Ag2CuZn (P4mm)

Ag2CuZn was modelled from Ir2CuZn (P4mm) by replacing Ir by Ag.

We optimised the atoms and lattice with plane-wave PBEsol in our DFT code, keeping the symmetry. For comparison we relaxed it with the hybrid HSE06 (our DFT code).

Computing times, on virtual CPUs of a shared AMD EPYC server
Method | k-points | One run
PBEsol (our DFT code) | 14×14×5 | 35 s on 1 CPU
OFR2 (VASP) | 14×14×5 | not given
r2SCAN+rVV10 (our DFT code) | 14×14×5 | 29 s on 1 CPU
HSE06 (our DFT code) | 11×11×4 | 41 s on 4 CPUs
One run is the wall time to compute the 4-atom cell from scratch, at fixed geometry with those k-points, plus any analysis of its bands, orbitals and charges, which differs between methods.

The plasma energy is the unscreened one, from the bands' slopes on the Fermi surface, which was sampled on a fine grid of its own, and not on the k-mesh. It is not the plasmon's energy, which is shifted by transitions between bands. Among metals that have been measured, Drude fits to optical data mostly come within 10% of such values for simple and noble metals. They are up to about 40% lower for transition metals and their compounds, and lower still for strongly correlated ones. The mean over directions is a root mean square. The product ρλ of resistivity and mean free path follows from the Fermi surface alone, which was sampled on a fine grid of its own, and not on the k-mesh. It assumes one mean free path λ for all electrons, and gives neither ρ nor λ by itself. The smaller it is, the less resistivity a thin film's or wire's surfaces add. As a guide to real films it is rough: among metals that have been measured, fits to resistivity against thickness match it for some, and are larger for most, at times tenfold. The mean over directions is a harmonic one. HSE06 tends to make a metal's bands too wide and its moments too large, so a GGA is often nearer to measurement.

The crystal is tetragonal (P4mm). Its primitive cell in extended XYZ format, in Å:
4
Lattice="2.9013 0 0 0 2.9013 0 0 0 6.9041" pbc="T T T"
Cu 0 0 3.58
Zn 1.451 1.451 4.995
Ag 0 0 6.766
Ag 1.451 1.451 1.872

Formation energy (eV/atom): PBEsol gives −0.019, HSE06 gives −0.022
Volume per atom (Å³): PBEsol gives 14.53, HSE06 gives 15.39
Drude plasma energy (mean over directions), in eV: PBEsol gives 8.60
Resistivity times mean free path, ρλ (mean over directions), in 10⁻¹⁶ Ω m²: PBEsol gives 8.25

It has no band gap in PBEsol. It has none in HSE06 either.

At 0 K, PBEsol finds an imaginary vibration in a supercell of 200 atoms, which may only come from too few k-points, though PBEsol in the program VASP finds no imaginary vibration at the zone centre.